Magnetic moments of InNiHfF7 (Cmcm)

The starting structure is that of TlMnZrF7 (Cmcm), with Mn replaced by Ni, Zr replaced by Hf, and Tl replaced by In.

VASP relaxed the atoms and the lattice in PBE+U, with PBE PAW potentials (F, Ni_pv, In_d, Hf_pv), a 520 eV cutoff, Gaussian smearing of 0.05 eV, U = 6.2 eV on Ni d and 4×4×3 k-points along the computed cell's own vectors. r2SCAN was run once at that geometry, with no U, from the same starting spins. The spins are collinear and spin–orbit coupling is left out, so no moment has an orbital part. An atom's moment is the part within a sphere round it, so the atoms' moments needn't add up to the cell's. In a test, such moments on V to Ni lay typically 0.2 to 0.4 μB from measured ordered moments. In a test, a search of spin orders like the one below ended with antiparallel spins for three in four known antiferromagnets, and with parallel ones for seven in eight ferromagnets.

Computing times, on virtual CPUs of a shared server
Method | k-points | Work | Runs | Total CPU time
PBE+U (VASP) | 4×4×3 | 1 cell of 20 atoms, relaxed | 4 | 1.8 h
r2SCAN (VASP) | 4×4×3 | 1 cell of 20 atoms, fixed geometry | 1 | 91 min
A total includes any relaxation, mostly from another method's geometry, and further runs for band edges, spin states, other properties or references, whose cells and meshes can differ.

A machine-learned potential finds that the relaxed structure, once disturbed, distorts and gains about 20 meV per atom or more. The PBE+U formation energy is against the pure elements, each relaxed by the same method but with no U on Ni. It includes the fitted corrections of Wang et al. (2021) that the Materials Project uses: −0.462 eV for each F and −2.541 eV for each Ni. In a test on known compounds, such values lay typically 0.05 eV per atom from measured enthalpies, and over 0.18 in one case of ten. It doesn't show whether the crystal is stable against other compounds.

The crystal is orthorhombic (Cmcm). Its 20-atom cell in JSON:
{"lattice_angstrom": [[3.2706, -5.6372, 0.0], [3.2706, 5.6372, 0.0], [0.0, 0.0, 8.0567]], "species": ["F", "F", "F", "F", "F", "F", "F", "F", "F", "F", "F", "F", "F", "F", "Ni", "Ni", "In", "In", "Hf", "Hf"], "fractional": [[0.4371, 0.1675, 0.75], [0.8107, 0.1893, 0.5006], [0.4753, 0.1491, 0.25], [0.8509, 0.5247, 0.25], [0.5247, 0.8509, 0.75], [0.1893, 0.8107, 0.4994], [0.1893, 0.8107, 0.0006], [0.0006, 0.9994, 0.75], [0.1675, 0.4371, 0.25], [0.8107, 0.1893, 0.9994], [0.9994, 0.0006, 0.25], [0.1491, 0.4753, 0.75], [0.8325, 0.5629, 0.75], [0.5629, 0.8325, 0.25], [0.8212, 0.1788, 0.75], [0.1788, 0.8212, 0.25], [0.5, 0.5, 0.5], [0.5, 0.5, 0.0], [0.1832, 0.8168, 0.75], [0.8168, 0.1832, 0.25]]}

Spin moments in μB, in the same order of atoms:
PBE+U: 0.00 0.02 0.02 0.02 0.02 0.02 0.02 0.02 0.00 0.02 0.02 0.02 0.00 0.00 1.86 1.86 0.00 0.00 0.02 0.02
r2SCAN: 0.01 0.02 0.03 0.03 0.03 0.02 0.02 0.03 0.01 0.02 0.03 0.03 0.01 0.01 1.79 1.79 0.00 0.00 0.02 0.02

Net spin moment of the 20-atom cell: PBE+U gives 4.00 μB, r2SCAN gives 4.01 μB
Formation energy: PBE+U gives −3.170 eV/atom
Volume: PBE+U gives 14.85 Å³ per atom

In PBE+U the state given has parallel spins, and a gap at the computed k-points. Its spins started with sizes of 3 μB on Ni. The crystal was first relaxed from a start with parallel spins, and one other pattern of signs was then tried at that geometry. The first state is the one given. The other had antiparallel spins that cancel, and lay within 1 meV per atom of Ni of it, above or below. So small a difference leaves the true order open. The relaxation kept the symmetry of the atoms and their starting spins. Any distortions of under 0.02 Å were then averaged out.